Relaxed structures: CdSb2

One point defect at a time was put into CdSb2: Sb-on-Cd antisite; Cd interstitial. The perfect cell has 24 atoms. Its lattice was held, and the atoms relaxed.

CdSb2 (I4122), relaxed in r2SCAN+D3(BJ):
{"group": "I4_122", "cell": {"a": 8.616, "c": 5.049}, "sites": [["Cd", "4a", 0, 0, 0], ["Sb", "8f", 0.0421, 0.25, 0.625]]}

A neutral Sb-on-Cd antisite in CdSb2 (I4122), 24-atom cell, relaxed in r2SCAN:
{"group": "I222", "cell": {"a": 10.147, "b": 12.326, "c": 12.326}, "sites": [["Cd", "2b", 0, 0.5, 0.5], ["Cd", "4f", 0.2462, 0.5, 0], ["Cd", "8k", 0.1189, 0.2381, 0.2465], ["Sb", "2a", 0, 0, 0], ["Sb", "8k", 0.0605, 0.3523, 0.8966], ["Sb", "8k", 0.0649, 0.1448, 0.6021], ["Sb", "8k", 0.1856, 0.3531, 0.6026], ["Sb", "8k", 0.1976, 0.1511, 0.8932]]}

A neutral Sb-on-Cd antisite in CdSb2 (I4122), 24-atom cell, relaxed in PBEsol:
{"group": "I222", "cell": {"a": 10.07, "b": 12.078, "c": 12.078}, "sites": [["Cd", "2b", 0, 0.5, 0.5], ["Cd", "4f", 0.2428, 0.5, 0], ["Cd", "8k", 0.1183, 0.2345, 0.247], ["Sb", "2a", 0, 0, 0], ["Sb", "8k", 0.0593, 0.3544, 0.8933], ["Sb", "8k", 0.0666, 0.1412, 0.604], ["Sb", "8k", 0.1856, 0.3557, 0.6047], ["Sb", "8k", 0.198, 0.148, 0.8892]]}

A neutral Sb-on-Cd antisite in CdSb2 (I4122), 24-atom cell, relaxed in r2SCAN+D3(BJ):
{"group": "I222", "cell": {"a": 10.098, "b": 12.184, "c": 12.184}, "sites": [["Cd", "2b", 0, 0.5, 0.5], ["Cd", "4f", 0.2442, 0.5, 0], ["Cd", "8k", 0.1188, 0.2357, 0.2468], ["Sb", "2a", 0, 0, 0], ["Sb", "8k", 0.0599, 0.3529, 0.8951], ["Sb", "8k", 0.0658, 0.1428, 0.6029], ["Sb", "8k", 0.1854, 0.354, 0.603], ["Sb", "8k", 0.1981, 0.1497, 0.891]]}

A neutral Cd interstitial in CdSb2 (I4122), 24-atom cell, relaxed in r2SCAN:
25
Lattice="-8.7161 0 5.0736 0 -8.7161 -5.0736 8.7161 0 5.0736" pbc="T T T"
Sb 2.196 -8.289 -3.115
Sb 0.357 -6.485 -1.919
Cd -4.379 -8.695 -1.281
Sb 2.133 -4.654 -0.636
Sb -2.218 -4.016 -0.641
Cd -0.066 -8.653 -0.016
Cd 0.203 -0.22 0.041
Sb -4.722 -6.537 0.634
Sb 3.864 -6.537 0.634
Cd 6.991 -6.537 0.634
Cd -0.066 -4.421 1.285
Sb 2.133 -8.421 1.904
Sb -2.188 -0.498 1.944
Cd -4.379 -4.379 2.55
Cd 4.361 -4.342 2.493
Sb 0.357 -6.589 3.187
Sb -0.234 -2.179 3.171
Cd 4.361 -0.016 3.849
Sb 2.196 -4.785 4.383
Sb -2.188 -3.86 4.398
Sb 4.694 -2.222 5.698
Sb -4.022 -2.136 5.718
Cd 0.203 -4.138 6.301
Sb -2.218 -0.342 6.982
Sb -0.469 -2.179 8.245

A neutral Cd interstitial in CdSb2 (I4122), 24-atom cell, relaxed in PBEsol:
25
Lattice="-8.5406 0 5.0352 0 -8.5406 -5.0352 8.5406 0 5.0352" pbc="T T T"
Sb 2.174 -8.142 -3.061
Sb 0.303 -6.308 -1.925
Cd -4.302 -8.506 -1.295
Sb 2.067 -4.461 -0.614
Sb -2.173 -4.003 -0.637
Cd -0.102 -8.435 -0.05
Cd 0.22 -0.255 0.081
Sb -4.551 -6.405 0.629
Sb 3.769 -6.405 0.629
Cd 6.862 -6.405 0.629
Cd -0.102 -4.376 1.309
Sb 2.067 -8.349 1.873
Sb -2.142 -0.488 1.935
Cd 4.306 -4.262 2.446
Cd -4.302 -4.305 2.554
Sb -0.125 -2.135 3.147
Sb 0.303 -6.502 3.183
Cd 4.306 -0.008 3.848
Sb 2.174 -4.669 4.32
Sb -2.142 -3.782 4.359
Sb 4.538 -2.205 5.649
Sb -4.003 -2.066 5.68
Cd 0.22 -4.016 6.213
Sb -2.173 -0.267 6.931
Sb -0.43 -2.135 8.182

A neutral Cd interstitial in CdSb2 (I4122), 24-atom cell, relaxed in r2SCAN+D3(BJ):
25
Lattice="-8.6155 0 5.0491 0 -8.6155 -5.0491 8.6155 0 5.0491" pbc="T T T"
Sb 2.181 -8.2 -3.089
Sb 0.333 -6.389 -1.922
Cd -4.323 -8.583 -1.293
Sb 2.097 -4.557 -0.626
Sb -2.199 -4.004 -0.643
Cd -0.089 -8.528 -0.03
Cd 0.225 -0.249 0.054
Sb -4.632 -6.462 0.631
Sb 3.807 -6.462 0.631
Cd 6.909 -6.462 0.631
Cd -0.089 -4.395 1.293
Sb 2.097 -8.367 1.888
Sb -2.154 -0.496 1.931
Cd 4.312 -4.288 2.465
Cd -4.323 -4.34 2.555
Sb 0.333 -6.535 3.185
Sb -0.179 -2.154 3.156
Cd 4.312 -0.02 3.847
Sb 2.181 -4.723 4.351
Sb -2.154 -3.812 4.381
Sb 4.615 -2.212 5.672
Sb -4.001 -2.096 5.689
Cd 0.225 -4.058 6.257
Sb -2.199 -0.303 6.954
Sb -0.462 -2.154 8.205
